Monoclinic Y2CoIr2Ni from first principles

Y2CoIr2Ni was built from Y2Ir3Rh (R-3m) by replacing 33.3% of the Ir by Co in an ordered pattern, then replacing Rh by Ni.

Our DFT code relaxed the cell in r2SCAN, with our DFT code's soft PAW datasets, plane waves to 500 eV, Gaussian smearing of 0.1 eV. That geometry also served for RPA@r2SCAN (VASP). A copy was also relaxed with the hybrid HSE06 (our DFT code) and PBEsol (our DFT code).

Computing times, on virtual CPUs of a shared Intel Xeon server
Method | k-points | One run
r2SCAN (our DFT code) | 9×9×9 | 4.5 min on 1 CPU
r2SCAN (VASP) | 9×9×9 | not given
PBEsol (our DFT code) | 9×9×9 | 2.8 min on 1 CPU
r2SCAN (our DFT code, second run) | 9×9×9 | 2.8 min on 1 CPU
HSE06 (our DFT code) | 7×7×7 | 2.4 min on 4 CPUs
HISS (our DFT code) | 7×7×7 | 3.7 min on 4 CPUs
RPA@r2SCAN (VASP) | n/a | not given
PBEsol+DMFT (w2dynamics) | 8×8×8 | not given
One run is the wall time to compute the 6-atom cell from scratch, at fixed geometry with those k-points, plus any analysis of its bands, orbitals and charges, which differs between methods. The RPA's time for a cell covers about twenty starts of its program, on the primitive cell and several k-meshes, which count as one run. DMFT's k-points and times are for primitive cells, which can have fewer atoms, and one run covers its bands and all the iterations of its loop.

The properties listed below are for a state with no moment on Co or Ni. The RPA's numerical error is about 5 meV per atom in a crystal with a clear gap and 15 in one without, or at times three times that, so it doesn't resolve smaller differences. Its formation energies count from magnetic elements whose own energies can be 0.1 to 0.2 eV per atom off. HSE06 tends to make a metal's bands too wide and its moments too large, so a GGA is often nearer to measurement. The density of states is a broadened average over interpolated bands, and can be 20% or more from the value at the Fermi level itself.

The crystal is monoclinic, C2/m (No. 12), with a = 8.822 Å, b = 5.365 Å, c = 5.045 Å, β = 124.9°. Its sites are Y 4i (0.371, 0, 0.122); Ni 2a (0, 0, 0); Co 2c (0, 0, 1/2); Ir 4f (1/4, 1/4, 1/2).

Property | Method and value
Formation energy (eV/atom) | r2SCAN gives −0.583, HSE06 gives −0.469, PBEsol gives −0.596, RPA@r2SCAN gives −0.615
Volume per atom (Å³) | r2SCAN gives 16.33, HSE06 gives 16.18, PBEsol gives 16.00
Density of states at E_F (states/eV per atom) | r2SCAN gives 0.86, HSE06 gives 0.63, PBEsol gives 0.92

It has no band gap in r2SCAN, and the states at the Fermi level are mainly Co d and Ir d. It has none in HSE06 or HISS either. Dynamical mean-field theory (PBEsol+DMFT in w2dynamics; U = 7.3 eV and J = 0.88 eV on Co d; U = 8.5 eV and J = 0.93 eV on Ni d) describes the paramagnet at 600 K. Such results depend on U and J. The paramagnet is a Fermi liquid. It has a mass enhancement of 1.4 and no large unscreened d moment.

At 0 K, the machine-learned potential MACE-MPA-0 finds no imaginary vibration in a supercell of 48 atoms.